Sn5Si2C3 (Cm)

Sn5Si2C3 was derived from Ge5Si2C3 (Cm; itself made from C by substitution) by replacing Ge by Sn.

The geometry is from PBEsol (VASP, 520 eV cutoff) under symmetry constraints. Values from the machine-learned potential PET-MAD-S 1.6 follow a separate relaxation.

Computing times, on virtual CPUs of a shared Intel Xeon server
Method | k-points | One run
PBEsol (VASP) | 10×7×10 | 3.5 min on 6 CPUs
LAK (VASP) | 10×7×10 | 12 min on 2 CPUs
PET-MAD-S 1.6 | n/a | under 1 s on 1 CPU
One run is the wall time to compute the 10-atom cell from scratch, at fixed geometry with those k-points, plus any analysis of its bands, orbitals and charges, which differs between methods.

An atom moved by 0.9 Å as the cell relaxed, so its bonds may not be those that it was built with. The cell's proportions changed by 33% as it relaxed. A machine-learned potential finds that this structure, once disturbed, distorts and gains at least 265 meV per atom. In a related crystal, the density of states at E_F still moved on a denser k-mesh. The formation energy's elemental references include diamond-cubic C. The density of states is a broadened average over interpolated bands, and can be 20% or more from the value at the Fermi level itself.

data_Sn5Si2C3
_symmetry_space_group_name_H-M 'Cm'
_symmetry_Int_Tables_number 8
_cell_length_a 23.203
_cell_length_b 2.807
_cell_length_c 6.053
_cell_angle_alpha 90
_cell_angle_beta 101.34
_cell_angle_gamma 90
loop_
_atom_site_label
_atom_site_fract_x
_atom_site_fract_y
_atom_site_fract_z
C1 0.4855 0 0.6476
C2 0.4376 0 0.4558
C3 0.916 0 0.3696
Si1 0.1843 0 0.2017
Si2 0.0807 0 0.1892
Sn1 0.9719 0 0.9363
Sn2 0.8468 0 0.0573
Sn3 0.2911 0 0.4759
Sn4 0.7078 0 0.819
Sn5 0.5783 0 0.5976

Method | Formation energy (eV/atom) | Volume per atom (Å³) | Density of states at E_F (states/eV per atom)
PBEsol | 0.649 | 19.33 | 0.36
PET-MAD-S 1.6 | 0.754 | 20.28 | n/a

It has no band gap in PBEsol.

At 0 K, PET-MAD-S 1.6 finds a vibration that is very soft or unstable. In PBEsol it is unstable against its elements.